Relaxed structures: Zr10Ta2AsN11

A second As atom was put on N sites at different distances from the first, in As-doped Zr5TaN6. All runs used one cell of 24 atoms, in which the atoms and the lattice relaxed.

Zr10Ta2AsN11 (P1), relaxed in r2SCAN:
24
Lattice="-0.0017 -6.4005 0.0007 -5.5824 -3.2018 -0.0205 -0.0305 1.601 -8.3634" pbc="T T T"
N -1.394 -4.817 -8.337
N -1.391 -1.58 -8.338
Ta -5.565 -6.399 -7.618
Ta -0.066 0.002 -7.423
Zr -2.95 -4.906 -6.601
Zr -2.947 -1.494 -6.6
N -4.289 -3.201 -5.748
N -4.2 -6.402 -5.583
As -1.421 -3.199 -5.604
N -1.399 0 -5.648
Zr -5.477 -8.101 -4.62
Zr -5.473 -4.703 -4.618
Zr -2.775 -6.402 -3.721
Zr -2.845 -3.204 -3.531
N -4.169 -7.969 -2.752
N -1.388 -4.819 -2.765
N -1.384 -1.582 -2.768
N -4.17 -4.835 -2.739
Zr -5.582 -6.403 -1.865
Zr -0.02 0.002 -1.827
Zr -2.787 -4.803 -0.926
Zr -2.766 -1.6 -0.947
N -4.252 -6.368 -0.025
N -4.252 -3.236 -0.015

Zr10Ta2AsN11 (P1), relaxed in PBEsol:
24
Lattice="-0.002 -6.3593 0.0007 -5.5311 -3.1814 -0.0158 -0.0235 1.5907 -8.3011" pbc="T T T"
N -1.372 -4.786 -8.273
N -1.369 -1.57 -8.276
Ta -5.498 -6.356 -7.552
Ta -0.057 0.001 -7.369
Zr -2.917 -4.872 -6.545
Zr -2.915 -1.487 -6.547
N -4.229 -3.18 -5.684
As -1.401 -3.179 -5.561
N -1.381 0 -5.601
N -4.174 -6.361 -5.546
Zr -5.424 -8.048 -4.575
Zr -5.421 -4.673 -4.576
Zr -2.748 -6.36 -3.696
Zr -2.823 -3.185 -3.515
N -4.132 -7.919 -2.724
N -4.133 -4.802 -2.713
N -1.376 -4.788 -2.744
N -1.373 -1.573 -2.749
Zr -5.534 -6.359 -1.855
Zr -0.017 -0.002 -1.816
Zr -2.756 -4.775 -0.909
Zr -2.741 -1.586 -0.938
N -4.21 -6.328 -0.028
N -4.209 -3.214 -0.018

Zr5TaAsN5 (Cm), close pair, relaxed in r2SCAN:
{"group": "Cm", "cell": {"a": 6.521, "b": 11.287, "c": 8.709, "beta": 100.79}, "sites": [["As", "4b", 0.3344, 0.1211, 0.3368], ["N", "4b", 0.0046, 0.381, 0.9963], ["N", "4b", 0.1682, 0.1258, 0.6758], ["N", "4b", 0.1694, 0.3749, 0.6768], ["N", "4b", 0.3278, 0.3828, 0.3103], ["N", "4b", 0.4942, 0.3803, 0.9974], ["Ta", "2a", 0.2715, 0, 0.0799], ["Ta", "2a", 0.2791, 0.5, 0.1154], ["Zr", "2a", 0.0808, 0, 0.4592], ["Zr", "2a", 0.1487, 0.5, 0.4604], ["Zr", "2a", 0.4441, 0, 0.7804], ["Zr", "2a", 0.4472, 0.5, 0.7836], ["Zr", "4b", 0.049, 0.2501, 0.1958], ["Zr", "4b", 0.2215, 0.2527, 0.889], ["Zr", "4b", 0.3954, 0.2509, 0.5826]]}

Zr5TaAsN5 (Cm), close pair, relaxed in PBEsol:
{"group": "Cm", "cell": {"a": 6.483, "b": 11.161, "c": 8.634, "beta": 100.83}, "sites": [["As", "4b", 0.1662, 0.381, 0.6641], ["N", "4b", 0.0064, 0.1201, 0.0027], ["N", "4b", 0.1713, 0.1193, 0.6855], ["N", "4b", 0.3309, 0.1253, 0.3234], ["N", "4b", 0.3315, 0.3742, 0.324], ["N", "4b", 0.4951, 0.1194, 0.0045], ["Ta", "2a", 0.221, 0, 0.8855], ["Ta", "2a", 0.2285, 0.5, 0.922], ["Zr", "2a", 0.0544, 0, 0.2161], ["Zr", "2a", 0.0552, 0.5, 0.2219], ["Zr", "2a", 0.35, 0, 0.5384], ["Zr", "2a", 0.4193, 0.5, 0.5384], ["Zr", "4b", 0.1056, 0.2474, 0.4216], ["Zr", "4b", 0.2783, 0.2477, 0.1109], ["Zr", "4b", 0.4506, 0.2497, 0.8021]]}

Zr5TaAsN5 (P1), middle pair, relaxed in r2SCAN:
24
Lattice="0.0018 -6.5248 0.0149 -5.6994 -3.2607 0.0124 0.0067 1.6507 -8.4658" pbc="T T T"
N -1.358 -4.88 -8.4
N -4.294 -4.829 -8.402
N -4.308 -1.649 -8.396
N -1.359 -1.605 -8.408
Ta -5.654 -6.49 -7.613
Ta -0.001 0.035 -7.514
Zr -2.895 -5.004 -6.668
Zr -2.941 -1.492 -6.65
N -4.332 -3.171 -5.828
N -1.363 0.032 -5.759
N -4.261 -6.535 -5.701
As -1.429 -3.235 -5.604
Zr -5.444 -4.786 -4.826
Zr -5.593 -8.25 -4.644
Zr -2.984 -6.405 -3.786
Zr -3.128 -3.335 -3.676
As -1.408 -1.639 -2.888
N -4.316 -8.123 -2.765
N -1.449 -4.919 -2.751
N -4.235 -4.955 -2.666
Zr -5.602 -6.625 -1.752
Zr -5.629 -3.164 -1.739
Zr -2.809 -4.905 -0.938
Zr -2.887 -1.646 -0.8

Zr5TaAsN5 (P1), middle pair, relaxed in PBEsol:
24
Lattice="-0.0006 -6.4773 0.0178 -5.6445 -3.2391 0.0092 0.0003 1.6426 -8.4031" pbc="T T T"
N -4.265 -4.794 -8.343
N -1.354 -4.841 -8.336
N -4.275 -1.634 -8.34
N -1.353 -1.589 -8.344
Ta -5.595 -6.446 -7.552
Ta -0.016 0.038 -7.466
Zr -2.879 -4.948 -6.615
Zr -2.917 -1.488 -6.599
N -4.281 -3.153 -5.781
N -4.239 -6.483 -5.667
N -1.359 0.033 -5.705
As -1.417 -3.207 -5.553
Zr -5.393 -4.747 -4.787
Zr -5.545 -8.19 -4.6
Zr -2.954 -6.36 -3.77
Zr -3.098 -3.318 -3.644
As -1.399 -1.628 -2.87
N -4.263 -8.07 -2.737
N -4.213 -4.914 -2.653
N -1.433 -4.878 -2.741
Zr -5.551 -6.575 -1.75
Zr -5.576 -3.148 -1.738
Zr -2.785 -4.871 -0.913
Zr -2.867 -1.63 -0.804

Zr5TaAsN5 (P1), far pair, relaxed in r2SCAN:
24
Lattice="0.246 -6.519 0.1763 -5.5963 -3.0459 -0.1711 -0.4471 1.8563 -8.7953" pbc="T T T"
As -4.898 -1.141 -8.629
Ta -0.797 -2.792 -8.228
Ta -5.809 -3.204 -7.542
Zr -3.396 -4.645 -7.08
Zr -2.972 -1.283 -6.727
As -1.401 -3.395 -5.906
N -4.3 -2.986 -5.872
N -1.361 -0.08 -5.676
N -3.931 -6.233 -5.573
Zr -5.333 -7.972 -4.752
Zr -5.519 -4.627 -4.82
Zr -2.633 -6.312 -3.836
Zr -2.877 -3.022 -3.788
N -4.173 -4.652 -2.962
N -4.031 -7.866 -2.874
N -1.32 -4.735 -2.885
N -1.433 -1.513 -2.922
Zr -0.173 0.152 -2.043
Zr 0.016 -3.159 -1.907
Zr -2.82 -1.386 -1.161
Zr -2.86 -4.699 -1.115
N -4.27 -6.355 -0.151
N -1.531 -6.192 -0.199
N -1.423 -3.004 -0.125

Zr5TaAsN5 (P1), far pair, relaxed in PBEsol:
24
Lattice="0.2463 -6.4664 0.1946 -5.5337 -3.0176 -0.15 -0.4264 1.8683 -8.7448" pbc="T T T"
As -4.802 -1.067 -8.548
Ta -0.772 -2.741 -8.161
Ta -5.752 -3.112 -7.486
Zr -3.351 -4.619 -7.03
Zr -2.922 -1.269 -6.657
As -1.363 -3.383 -5.868
N -4.238 -2.969 -5.834
N -1.34 -0.058 -5.618
N -3.898 -6.18 -5.514
Zr -5.452 -4.585 -4.78
Zr -5.259 -7.9 -4.673
Zr -2.596 -6.245 -3.777
Zr -2.833 -3 -3.769
N -4.128 -4.599 -2.917
N -1.408 -1.493 -2.91
N -3.976 -7.793 -2.815
N -1.299 -4.676 -2.843
Zr -0.153 0.141 -2.026
Zr 0.013 -3.107 -1.876
Zr -2.796 -1.355 -1.175
Zr -2.813 -4.641 -1.083
N -1.496 -6.146 -0.182
N -4.218 -6.274 -0.123
N -1.411 -2.955 -0.091
